Crystal record: Na2AgFeO3 (P21/c)

The starting structure is that of Na3FeO3 (P21/c), with the Na on one of its sites replaced by Ag.

Method
VASP relaxed the atoms and the lattice in PBE+U, with PBE PAW potentials (O, Na_pv, Fe_pv, Ag), a 520 eV cutoff, Gaussian smearing of 0.05 eV, U = 5.3 eV on Fe d and 4×2×4 k-points along the computed cell's own vectors. r2SCAN was run once at that geometry, with no U, from the same starting spins. The spins are collinear and spin–orbit coupling is left out, so no moment has an orbital part. An atom's moment is the part within a sphere round it, so the atoms' moments needn't add up to the cell's. In a test, such moments on V to Ni lay typically 0.2 to 0.4 μB from measured ordered moments. In a test, a search of spin orders like the one below ended with antiparallel spins for three in four known antiferromagnets, and with parallel ones for seven in eight ferromagnets.

Computing times, on virtual CPUs of a shared Intel Xeon server
Method | k-points | Work | Runs | Total CPU time
PBE+U (VASP) | 4×2×4 | 1 cell of 28 atoms, relaxed | 7 | 7.1 h
r2SCAN (VASP) | 4×2×4 | 1 cell of 28 atoms, fixed geometry | 1 | 2.3 h
A total includes any relaxation, mostly from another method's geometry, and further runs for band edges, spin states, other properties or references, whose cells and meshes can differ.

The atoms moved far, or the cell changed much in shape, as it relaxed. So its bonds may not be those of the starting structure. The PBE+U formation energy is against the pure elements, each relaxed by the same method but with no U on Fe. It includes the fitted corrections of Wang et al. (2021) that the Materials Project uses: −0.687 eV for each O and −2.256 eV for each Fe. In a test on known compounds, such values lay typically 0.05 eV per atom from measured enthalpies, and over 0.18 in one case of ten. It doesn't show whether the crystal is stable against other compounds.

Structure
The crystal is monoclinic (P21/c). Its 28-atom cell in POSCAR format:
Na2AgFeO3
1.0
6.2865 0 0.2968
0 12.6108 0
-3.3492 0 5.1784
O Na Fe Ag
12 8 4 4
Direct
0.953 0.786 0.391
0.047 0.286 0.109
0.047 0.214 0.609
0.953 0.714 0.891
0.6379 0.1375 0.0843
0.3621 0.6375 0.4157
0.7703 0.9241 0.6718
0.2297 0.4241 0.8282
0.2297 0.0759 0.3282
0.7703 0.5759 0.1718
0.3621 0.8625 0.9157
0.6379 0.3625 0.5843
0.5425 0.7758 0.7148
0.4575 0.2758 0.7852
0.4575 0.2242 0.2852
0.5425 0.7242 0.2148
0.501 0.0147 0.7671
0.499 0.5147 0.7329
0.499 0.9853 0.2329
0.501 0.4853 0.2671
0.0317 0.8288 0.7323
0.9683 0.3288 0.7677
0.9683 0.1712 0.2677
0.0317 0.6712 0.2323
0.0561 0.5672 0.811
0.9439 0.0672 0.689
0.9439 0.4328 0.189
0.0561 0.9328 0.311

Spin moments in μB, in the same order of atoms:
PBE+U: −0.01 −0.01 0.01 0.01 −0.20 −0.20 0.14 0.14 −0.14 −0.14 0.20 0.20 0.00 0.00 0.00 0.00 0.00 0.00 0.00 0.00 4.16 4.16 −4.16 −4.16 0.01 0.01 −0.01 −0.01
r2SCAN: −0.01 −0.01 0.01 0.01 −0.25 −0.25 0.18 0.18 −0.18 −0.18 0.25 0.25 0.00 0.00 0.00 0.00 0.00 0.00 0.00 0.00 3.92 3.92 −3.92 −3.92 0.01 0.01 −0.01 −0.01

Results
Property | Method and value
Net spin moment of the 28-atom cell | PBE+U gives 0.00 μB, r2SCAN gives 0.00 μB
Formation energy | PBE+U gives −1.406 eV/atom
Volume | PBE+U gives 15.11 Å³ per atom

In PBE+U the state given has antiparallel spins that cancel, and a gap at the computed k-points. Its spins started with sizes of 5 μB on Fe. The crystal was first relaxed from a start with parallel spins, and two other patterns of signs were then tried at that geometry. The lower lay 75 meV per atom of Fe below the first state, so it was relaxed in its turn and is the one given. The first had parallel spins, with a net moment of 20.00 μB for this cell. An order that wasn't tried may lie lower. The relaxation kept the symmetry of the atoms and their starting spins. Any distortions of under 0.02 Å were then averaged out.